Relaxed structures: AgP2VS6

In AgP2VS6, every Ag atom was replaced by Li or Cu. Each began in the structure of AgP2VS6, and the atoms and the lattice relaxed within its symmetry.

AgP2VS6 (P2/c), spin-polarized, relaxed in r2SCAN+D3(BJ) (VASP):
{"group": "P2/c", "cell": {"a": 6.685, "b": 10.666, "c": 5.847, "beta": 105.74}, "sites": [["Ag", "2e", 0, 0.0655, 0.25], ["P", "4g", 0.1715, 0.2507, 0.7962], ["S", "4g", 0.2352, 0.419, 0.992], ["S", "4g", 0.2389, 0.2703, 0.4834], ["S", "4g", 0.2854, 0.1018, 0.9811], ["V", "2e", 0, 0.4304, 0.25]]}

AgP2VS6 (P2/c), spin-polarized, relaxed in rev-vdW-DF2 (VASP):
{"group": "P2/c", "cell": {"a": 6.633, "b": 10.731, "c": 5.815, "beta": 105.15}, "sites": [["Ag", "2e", 0, 0.0643, 0.25], ["P", "4g", 0.1739, 0.2506, 0.7936], ["S", "4g", 0.2365, 0.4205, 0.9909], ["S", "4g", 0.2392, 0.2722, 0.4731], ["S", "4g", 0.2901, 0.1003, 0.9786], ["V", "2e", 0, 0.4326, 0.25]]}

LiP2VS6 (P2/c), spin-polarized, not the ground state, relaxed in rev-vdW-DF2 (VASP):
{"group": "P2/c", "cell": {"a": 6.633, "b": 10.482, "c": 5.81, "beta": 105.74}, "sites": [["Li", "2e", 0, 0.0788, 0.25], ["P", "4g", 0.1718, 0.2453, 0.799], ["S", "4g", 0.2382, 0.4197, 0.9955], ["S", "4g", 0.2415, 0.2657, 0.48], ["S", "4g", 0.2719, 0.0905, 0.9892], ["V", "2e", 0, 0.43, 0.25]]}

CuP2VS6 (P2/c), spin-polarized, not the ground state, relaxed in rev-vdW-DF2 (VASP):
{"group": "P2/c", "cell": {"a": 6.559, "b": 10.341, "c": 5.771, "beta": 106.49}, "sites": [["Cu", "2e", 0, 0.0756, 0.25], ["P", "4g", 0.175, 0.2436, 0.8024], ["S", "4g", 0.2403, 0.2589, 0.4778], ["S", "4g", 0.2425, 0.4194, 0.0002], ["S", "4g", 0.2621, 0.0831, 0.9962], ["V", "2e", 0, 0.4303, 0.25]]}
